Crystal record: Mn3Pt5 (P4/mmm)

This crystal was derived from V3Pt5 (P4/mmm) by replacing V by Mn.

How was it computed?
Structure relaxed by r2SCAN in our DFT code. Also run on that structure: PBEsol+SOC (VASP). Relaxed separately: PBEsol (our DFT code) and the machine-learned potential PET-OMat-S.

Computing times, on virtual CPUs of a shared AMD EPYC server
Method | k-points | One run
r2SCAN (our DFT code) | 14×14×3 | 2.5 min on 1 CPU
PBEsol (our DFT code) | 14×14×3 | 77 s on 1 CPU
PBEsol+SOC (VASP) | 14×14×3 | not given
r2SCAN+rVV10 (our DFT code) | 14×14×3 | 78 s on 1 CPU
PET-OMat-S | n/a | under 1 s on 1 CPU
PBEsol+DMFT (w2dynamics) | 12×12×2 | not given
One run is the wall time to compute the 8-atom cell from scratch, at fixed geometry with those k-points, plus any analysis of its bands, orbitals and charges, which differs between methods. DMFT's k-points and times are for primitive cells, which can have fewer atoms, and one run covers its bands and all the iterations of its loop.

r2SCAN tends to overstate a metal's moments. The formation energy's elemental references include antiferromagnetic fcc Mn. The density of states is a broadened average over interpolated bands, and can be 20% or more from the value at the Fermi level itself. Bulk Mn3Pt5 was computed with parallel spins. At its relaxed geometry under PBEsol, the lower of two antiparallel starts ends about 300 meV per magnetic atom lower, so the moment, gap and stability given are not the ground state's.

Where are the atoms?
Tetragonal, P4/mmm (No. 123), with a = 2.841 Å, c = 14.897 Å
Mn 1a (0, 0, 0), 2h (1/2, 1/2, 0.3771)
Pt 1b (0, 0, 1/2), 2g (0, 0, 0.2586), 2h (1/2, 1/2, 0.1215)

What does the calculation predict?
Property | r2SCAN | PBEsol | PBEsol+SOC | PET-OMat-S
Formation energy (eV/atom) | −0.542 | −0.222 | n/a | −0.338
Spin moment per atom (μB) | 1.71 | 1.49 | 1.56 | n/a
Volume per atom (Å³) | 15.03 | 14.36 | n/a | 15.04
Bulk modulus (GPa) | 195 | 201 | n/a | 159
Density of states at E_F (states/eV per atom) | 0.47 | 0.96 | 0.84 | n/a
Shear modulus (GPa) | 73 | 71 | n/a | 65
Debye temperature from elasticity (K) | 291 | 285 | n/a | 274

It has no band gap in r2SCAN, and the states at the Fermi level are mainly Pt d and Mn d. The hybrid HSE06 in our DFT code has no result, as its electronic state failed the program's own checks. Dynamical mean-field theory (PBEsol+DMFT in w2dynamics; U = 6 eV and J = 0.76 eV on Mn d) describes the paramagnet at 600 K. Such results depend on U and J. The paramagnet is a bad metal, in which d electrons of Mn scatter too strongly to form quasiparticles, so it has no mass enhancement. It has unscreened d moments of up to 3.9 μB.

What is known of its stability?
At 0 K, PBEsol finds no imaginary vibration at the zone centre.